Trigonal Ru6GeSi from first principles

The starting structure is that of Mn3Ge (Fm-3m), with Mn replaced by Ru and half of the Ge replaced by Si in one ordered arrangement.

Method
The geometry is from PBEsol (GPAW, 550 eV cutoff) under symmetry constraints. Values from the machine-learned potential PET-OMat-S follow a separate relaxation.

Computing times, on virtual CPUs of a shared server
Method | k-points | One run
PBEsol (GPAW) | 10×10×10 | 3.5 min on 8 CPUs
LAK (VASP) | 10×10×10 | not given
PET-OMat-S | n/a | under 1 s on 1 CPU
One run is the wall time to compute the 8-atom cell from scratch, at fixed geometry with those k-points, plus any analysis of its bands, orbitals and charges, which differs between methods.

A machine-learned potential finds that this structure, once disturbed, distorts and gains at least 132 meV per atom. The density of states is a broadened average over interpolated bands, and can be 20% or more from the value at the Fermi level itself. The k-mesh alone can make changes of about 3% in the density of states, so its trend here is hardly resolved.

Structure
The crystal is trigonal (R-3m). Its primitive cell in extended XYZ format, in Å:
8
Lattice="-4.2376 0 0 2.1188 -3.6699 0 2.1188 1.2233 6.9449" pbc="T T T"
Si 2.119 -1.223 3.472
Ge 0 0 0
Ru -2.119 -1.223 1.135
Ru 0 0 2.758
Ru 0 -2.447 1.486
Ru 0 -2.447 4.187
Ru 2.119 -1.223 5.81
Ru 0 0 5.459

Properties
Property | Method and value
Formation energy (eV/atom) | PBEsol gives 0.065, PET-OMat-S gives 0.075
Volume per atom (Å³) | PBEsol gives 13.50, PET-OMat-S gives 14.04
Density of states at E_F (states/eV per atom) | PBEsol gives 1.19

It has no band gap in PBEsol, and the states at the Fermi level are mainly Ru d.

Stability
At 0 K, PET-OMat-S finds it unstable against strain. In PBEsol it is unstable against its elements.